Relaxed structures: Ti2CSn

One point defect at a time was put into Ti2CSn: Ti vacancy; Ti-on-Sn antisite; H interstitial. The perfect cell has 32 atoms. Its lattice was held, and the atoms relaxed.

A neutral Ti vacancy in Ti2CSn (P63/mmc), 32-atom cell, relaxed in PBE (GPAW):
{"group": "P3m1", "cell": {"a": 6.351, "c": 13.769}, "sites": [["C", "1b", "1/3", "2/3", 0.0029], ["C", "1b", "1/3", "2/3", 0.501], ["C", "3d", 0.3335, 0.1668, 0.5001], ["C", "3d", 0.3477, 0.1738, 0.9969], ["Sn", "1a", 0, 0, 0.7511], ["Sn", "1c", "2/3", "1/3", 0.2495], ["Sn", "3d", 0.0028, 0.5014, 0.7508], ["Sn", "3d", 0.1641, 0.3282, 0.2476], ["Ti", "1a", 0, 0, 0.419], ["Ti", "1c", "2/3", "1/3", 0.5813], ["Ti", "1c", "2/3", "1/3", 0.9145], ["Ti", "3d", 0.0012, 0.5006, 0.4198], ["Ti", "3d", 0.162, 0.324, 0.9242], ["Ti", "3d", 0.1666, 0.3332, 0.581], ["Ti", "3d", 0.5023, 0.0045, 0.0797]]}

A neutral Ti-on-Sn antisite in Ti2CSn (P63/mmc), 32-atom cell, relaxed in PBE (GPAW):
{"group": "P-6m2", "cell": {"a": 6.351, "c": 13.769}, "sites": [["C", "2g", 0, 0, 0.25], ["C", "6n", 0.0013, 0.5007, 0.2482], ["Sn", "1c", "1/3", "2/3", 0], ["Sn", "3j", 0.333, 0.1665, 0], ["Sn", "3k", 0.1665, 0.333, 0.5], ["Ti", "1f", "2/3", "1/3", 0.5], ["Ti", "2h", "1/3", "2/3", 0.3306], ["Ti", "2i", "2/3", "1/3", 0.1671], ["Ti", "6n", 0.1667, 0.3335, 0.1687], ["Ti", "6n", 0.3392, 0.1696, 0.3295]]}

A neutral H interstitial in Ti2CSn (P63/mmc), 32-atom cell, relaxed in PBE (GPAW):
{"group": "P3m1", "cell": {"a": 6.351, "c": 13.769}, "sites": [["C", "1c", "2/3", "1/3", 0.009], ["C", "1c", "2/3", "1/3", 0.4996], ["C", "3d", 0.1669, 0.3338, 0.9988], ["C", "3d", 0.1669, 0.3338, 0.4985], ["H", "1c", "2/3", "1/3", 0.8604], ["Sn", "1a", 0, 0, 0.2501], ["Sn", "1b", "1/3", "2/3", 0.7504], ["Sn", "3d", 0.0004, 0.5002, 0.2494], ["Sn", "3d", 0.3256, 0.1628, 0.7463], ["Ti", "1a", 0, 0, 0.5779], ["Ti", "1a", 0, 0, 0.9175], ["Ti", "1b", "1/3", "2/3", 0.0804], ["Ti", "1b", "1/3", "2/3", 0.418], ["Ti", "3d", 0.0002, 0.5001, 0.5804], ["Ti", "3d", 0.3314, 0.1657, 0.0813], ["Ti", "3d", 0.3343, 0.1672, 0.4179], ["Ti", "3d", 0.5026, 0.0051, 0.9179]]}
